Relaxed structures: ZnGeP2

In ZnGeP2, one Zn atom in 10 was replaced by B or Bi. All runs used one cell of 40 atoms, in which the atoms and the lattice relaxed.

B substituting for Zn in ZnGeP2 (I-42d), 1 in 10, relaxed in r2SCAN (our DFT code):
{"group": "I-4", "cell": {"a": 12.052, "c": 10.72}, "sites": [["B", "2a", 0, 0, 0], ["Ge", "2b", 0, 0, 0.5], ["Ge", "2d", 0, 0.5, 0.75], ["Ge", "8g", 0.1006, 0.1949, 0.2463], ["Ge", "8g", 0.1036, 0.7053, 0.997], ["P", "8g", 0.0444, 0.8678, 0.11], ["P", "8g", 0.0473, 0.3512, 0.8769], ["P", "8g", 0.0498, 0.8494, 0.6234], ["P", "8g", 0.0565, 0.3484, 0.3706], ["P", "8g", 0.2459, 0.7506, 0.3699], ["Zn", "2c", 0, 0.5, 0.25], ["Zn", "8g", 0.0964, 0.6971, 0.4972], ["Zn", "8g", 0.0964, 0.1975, 0.7563]]}

B substituting for Zn in ZnGeP2 (I-42d), 1 in 10, relaxed in PBEsol (our DFT code):
{"group": "I-4", "cell": {"a": 12.004, "c": 10.691}, "sites": [["B", "2a", 0, 0, 0], ["Ge", "2b", 0, 0, 0.5], ["Ge", "2d", 0, 0.5, 0.75], ["Ge", "8g", 0.1005, 0.1948, 0.2459], ["Ge", "8g", 0.1043, 0.7055, 0.9969], ["P", "8g", 0.0446, 0.8687, 0.1094], ["P", "8g", 0.0479, 0.3507, 0.8772], ["P", "8g", 0.0493, 0.8483, 0.6234], ["P", "8g", 0.0558, 0.3489, 0.3704], ["P", "8g", 0.2442, 0.7513, 0.3694], ["Zn", "2c", 0, 0.5, 0.25], ["Zn", "8g", 0.096, 0.6968, 0.4971], ["Zn", "8g", 0.0962, 0.1969, 0.7571]]}

B substituting for Zn in ZnGeP2 (I-42d), 1 in 10, relaxed in HSE06 (our DFT code):
{"group": "I-4", "cell": {"a": 12.084, "c": 10.758}, "sites": [["B", "2a", 0, 0, 0], ["Ge", "2b", 0, 0, 0.5], ["Ge", "2d", 0, 0.5, 0.75], ["Ge", "8g", 0.1006, 0.1943, 0.2463], ["Ge", "8g", 0.1036, 0.7065, 0.997], ["P", "8g", 0.0434, 0.8681, 0.1095], ["P", "8g", 0.0458, 0.3517, 0.8768], ["P", "8g", 0.0499, 0.8503, 0.6231], ["P", "8g", 0.0591, 0.348, 0.3702], ["P", "8g", 0.2468, 0.7495, 0.3702], ["Zn", "2c", 0, 0.5, 0.25], ["Zn", "8g", 0.0954, 0.6963, 0.4969], ["Zn", "8g", 0.0968, 0.1976, 0.7562]]}

Bi substituting for Zn in ZnGeP2 (I-42d), 1 in 10, relaxed in r2SCAN (our DFT code):
{"group": "I-4", "cell": {"a": 12.322, "c": 10.792}, "sites": [["Bi", "2a", 0, 0, 0], ["Ge", "2b", 0, 0, 0.5], ["Ge", "2d", 0, 0.5, 0.75], ["Ge", "8g", 0.0978, 0.6927, 0.9987], ["Ge", "8g", 0.1028, 0.2041, 0.2549], ["P", "8g", 0.0468, 0.35, 0.378], ["P", "8g", 0.051, 0.3515, 0.8739], ["P", "8g", 0.0513, 0.853, 0.625], ["P", "8g", 0.0567, 0.8259, 0.1439], ["P", "8g", 0.2451, 0.7505, 0.8782], ["Zn", "2c", 0, 0.5, 0.25], ["Zn", "8g", 0.0993, 0.2052, 0.7437], ["Zn", "8g", 0.1028, 0.7029, 0.501]]}

Bi substituting for Zn in ZnGeP2 (I-42d), 1 in 10, relaxed in PBEsol (our DFT code):
{"group": "I-4", "cell": {"a": 12.264, "c": 10.775}, "sites": [["Bi", "2a", 0, 0, 0], ["Ge", "2b", 0, 0, 0.5], ["Ge", "2d", 0, 0.5, 0.75], ["Ge", "8g", 0.0978, 0.6927, 0.9985], ["Ge", "8g", 0.1036, 0.2041, 0.2552], ["P", "8g", 0.0459, 0.3506, 0.3776], ["P", "8g", 0.0509, 0.8518, 0.6246], ["P", "8g", 0.0522, 0.3512, 0.874], ["P", "8g", 0.0573, 0.8264, 0.1449], ["P", "8g", 0.2463, 0.7497, 0.878], ["Zn", "2c", 0, 0.5, 0.25], ["Zn", "8g", 0.0987, 0.2054, 0.7438], ["Zn", "8g", 0.1026, 0.7029, 0.5006]]}

Bi substituting for Zn in ZnGeP2 (I-42d), 1 in 10, relaxed in HSE06 (our DFT code):
{"group": "I-4", "cell": {"a": 12.384, "c": 10.778}, "sites": [["Bi", "2a", 0, 0, 0], ["Ge", "2b", 0, 0, 0.5], ["Ge", "2d", 0, 0.5, 0.75], ["Ge", "8g", 0.0979, 0.6918, 0.9988], ["Ge", "8g", 0.1024, 0.204, 0.2541], ["P", "8g", 0.047, 0.3487, 0.3777], ["P", "8g", 0.0498, 0.3526, 0.8739], ["P", "8g", 0.0521, 0.8548, 0.6258], ["P", "8g", 0.0555, 0.8252, 0.142], ["P", "8g", 0.2435, 0.751, 0.878], ["Zn", "2c", 0, 0.5, 0.25], ["Zn", "8g", 0.0993, 0.2046, 0.7444], ["Zn", "8g", 0.1032, 0.7037, 0.5013]]}

Bi substituting for Zn in ZnGeP2 (I-42d), 1 in 10, relaxed in LDA (CP2K):
{"group": "I-4", "cell": {"a": 12.16, "c": 10.669}, "sites": [["Bi", "2a", 0, 0, 0], ["Ge", "2b", 0, 0, 0.5], ["Ge", "2d", 0, 0.5, 0.75], ["Ge", "8g", 0.0978, 0.6928, 0.9985], ["Ge", "8g", 0.1033, 0.2041, 0.2552], ["P", "8g", 0.0464, 0.3503, 0.3778], ["P", "8g", 0.0512, 0.8522, 0.6246], ["P", "8g", 0.0518, 0.3515, 0.874], ["P", "8g", 0.0573, 0.8258, 0.1451], ["P", "8g", 0.2459, 0.75, 0.8779], ["Zn", "2c", 0, 0.5, 0.25], ["Zn", "8g", 0.0986, 0.2054, 0.7438], ["Zn", "8g", 0.1027, 0.7028, 0.5006]]}
